Relaxed structures: MnVRh2

In MnVRh2, every V atom was replaced by Nb, Mo or Ta. Each began in the structure of MnVRh2, and the atoms and the lattice relaxed within its symmetry.

MnVRh2 (P4/mmm), spin-polarized, not the ground state, relaxed in PBEsol (our DFT code):
{"group": "P4/mmm", "cell": {"a": 2.72, "c": 21.258}, "sites": [["Mn", "1a", 0, 0, 0], ["Mn", "2g", 0, 0, 0.1636], ["Rh", "2h", 0.5, 0.5, 0.0808], ["Rh", "2h", 0.5, 0.5, 0.2479], ["Rh", "2h", 0.5, 0.5, 0.4155], ["V", "1b", 0, 0, 0.5], ["V", "2g", 0, 0, 0.3308]]}

TaMnRh2 (P4/mmm), spin-polarized, relaxed in r2SCAN (VASP):
{"group": "P4/mmm", "cell": {"a": 2.975, "c": 20.245}, "sites": [["Mn", "1a", 0, 0, 0], ["Mn", "2g", 0, 0, 0.1516], ["Rh", "2h", 0.5, 0.5, 0.0761], ["Rh", "2h", 0.5, 0.5, 0.234], ["Rh", "2h", 0.5, 0.5, 0.4087], ["Ta", "1b", 0, 0, 0.5], ["Ta", "2g", 0, 0, 0.3172]]}

MnNbRh2 (P4/mmm), held on the lattice of MnVRh2, spin-polarized, relaxed in PBEsol (our DFT code):
{"group": "P4/mmm", "cell": {"a": 2.721, "c": 21.251}, "sites": [["Mn", "1a", 0, 0, 0], ["Mn", "2g", 0, 0, 0.1537], ["Nb", "1b", 0, 0, 0.5], ["Nb", "2g", 0, 0, 0.3211], ["Rh", "2h", 0.5, 0.5, 0.0771], ["Rh", "2h", 0.5, 0.5, 0.2299], ["Rh", "2h", 0.5, 0.5, 0.4102]]}
